Relaxed structures: ZrTa3C4

Films of ZrTa3C4 with (010) faces were cut to different thicknesses. Each has the bulk's composition, and bare surfaces. Indices refer to the conventional cell of the ordered crystal (P21/m). On the cubic axes of the simpler crystal in which Zr and Ta aren't told apart, (010) is of the type {110}. The in-plane lattice was held at the bulk's, and all atoms relaxed.

The (010) surface of ZrTa3C4 (P21/m), 4.8 Å film, relaxed in PBE:
24
Lattice="7.8501 0 0 -2.6123 7.3933 0 0 0 16.1987" pbc="T T F"
C 0.061 1.362 6.466
C 5.092 3.181 6.498
Zr -1.283 5.115 6.546
C 2.615 5.102 6.502
C 0.059 6.986 6.544
Ta 3.916 1.379 6.687
Ta 1.358 3.223 6.694
Ta 3.885 6.926 6.698
C 5.192 0.446 8.099
Ta 1.3 0.455 8.099
C 2.632 2.293 8.099
Zr 6.547 2.318 8.099
Ta 3.959 4.15 8.099
C 0.05 4.183 8.099
Ta 1.304 6.01 8.099
C 5.226 6.015 8.099
Ta 3.916 1.379 9.511
Ta 1.358 3.223 9.505
Ta 3.885 6.926 9.501
C 0.061 1.362 9.733
C 5.092 3.181 9.701
Zr -1.283 5.115 9.653
C 2.615 5.102 9.696
C 0.059 6.986 9.655

The (010) surface of ZrTa3C4 (P21/m), 6.4 Å film, relaxed in PBE:
32
Lattice="7.8501 0 0 -2.6123 7.3933 0 0 0 17.798" pbc="T T F"
C 0.042 1.354 6.497
C 5.098 3.165 6.499
Zr -1.279 5.074 6.485
C 2.617 5.1 6.537
C 0.077 7.006 6.549
Ta 3.936 1.391 6.749
Ta 1.343 3.213 6.732
Ta 3.91 6.951 6.729
Ta 1.315 0.434 7.965
C 0.06 4.159 8.021
Ta 3.953 4.167 7.96
Ta 1.311 6.002 8.004
C 5.218 6.02 8.008
C 5.226 0.435 8.108
C 2.616 2.31 8.104
Zr 6.549 2.315 8.08
Zr -1.311 5.078 9.718
C 2.622 5.083 9.694
C 0.012 6.959 9.691
C 0.02 1.373 9.79
Ta 3.927 1.392 9.794
Ta 1.285 3.226 9.838
C 5.178 3.235 9.777
Ta 3.922 6.959 9.833
Ta 1.302 6.002 11.049
Ta 1.327 0.443 11.069
Ta 3.895 4.181 11.067
C 5.161 0.387 11.249
C 2.621 2.294 11.262
Zr 6.517 2.319 11.313
C 0.139 4.228 11.299
C 5.196 6.039 11.301

The (010) surface of ZrTa3C4 (P21/m), 8.0 Å film, relaxed in PBE:
40
Lattice="7.8501 0 0 -2.6123 7.3933 0 0 0 19.3974" pbc="T T F"
C 0.055 1.351 6.479
C 5.094 3.174 6.513
Zr -1.29 5.111 6.516
C 2.61 5.102 6.53
C 0.068 6.987 6.575
Ta 3.917 1.386 6.744
Ta 1.354 3.218 6.713
Ta 3.893 6.937 6.715
Ta 1.288 0.455 8.018
Zr 6.551 2.322 8.038
C 0.066 4.166 8.033
Ta 3.954 4.16 8.012
Ta 1.305 6 8.024
C 5.203 6.028 8.044
C 5.215 0.436 8.101
C 2.616 2.31 8.11
C 0.049 1.352 9.699
Ta 3.91 1.373 9.699
Ta 1.341 3.236 9.699
C 5.16 3.241 9.699
Zr -1.301 5.098 9.699
C 2.622 5.084 9.699
Ta 3.908 6.928 9.699
C 0.029 6.962 9.699
C 5.215 0.436 11.296
C 2.616 2.31 11.287
Ta 1.288 0.455 11.38
Zr 6.551 2.322 11.359
C 0.066 4.166 11.364
Ta 3.954 4.16 11.385
Ta 1.305 6 11.373
C 5.203 6.028 11.353
Ta 3.917 1.386 12.653
Ta 1.354 3.218 12.685
Ta 3.893 6.937 12.682
C 0.068 6.987 12.823
C 0.055 1.351 12.919
C 5.094 3.174 12.884
Zr -1.29 5.111 12.881
C 2.61 5.102 12.867
